Y2HfNb (Pmm2)

The starting structure is that of HfZr (P-6m2), with Zr replaced by equal parts of Y and Nb and half of the Hf replaced by Y in one ordered arrangement.

We optimised the atoms and lattice with plane-wave PBEsol in VASP, keeping the symmetry. For comparison we relaxed it with the machine-learned potential PET-MAD-S 1.6.

Computing times, on virtual CPUs of a shared server
Method | k-points | One run
PBEsol (VASP) | 12×8×7 | 3.1 min on 2 CPUs
PET-MAD-S 1.6 | n/a | under 1 s on 1 CPU
One run is the wall time to compute the 4-atom cell from scratch, at fixed geometry with those k-points, plus any analysis of its bands, orbitals and charges, which differs between methods.

A machine-learned potential finds that this structure, once disturbed, distorts and gains at least 46 meV per atom. The density of states is a broadened average over interpolated bands, and can be 20% or more from the value at the Fermi level itself. The Fermi velocity is from interpolated bands, which at times puts it 10 to 20% too low.

Property | PBEsol | PET-MAD-S 1.6
Formation energy (eV/atom) | 0.261 | 0.272
Volume per atom (Å³) | 24.15 | 25.30
Density of states at E_F (states/eV per atom) | 1.22 | n/a
Mean Fermi velocity (10⁵ m/s) | 2.5 | n/a

It has no band gap in PBEsol, and the states at the Fermi level are mainly Nb d, Y d and Hf d.

At 0 K, PET-MAD-S 1.6 finds almost no stiffness against one strain. In PBEsol it is unstable against its elements.

{"space_group": "Pmm2 (No. 25)", "abc_angstrom": [3.236, 5.077, 5.881], "angles": [90, 90, 90], "sites": [["Y", "1a", 0, 0, 0.9957], ["Y", "1b", 0, 0.5, 0.6726], ["Nb", "1c", 0.5, 0, 0.4532], ["Hf", "1d", 0.5, 0.5, 0.2118]]}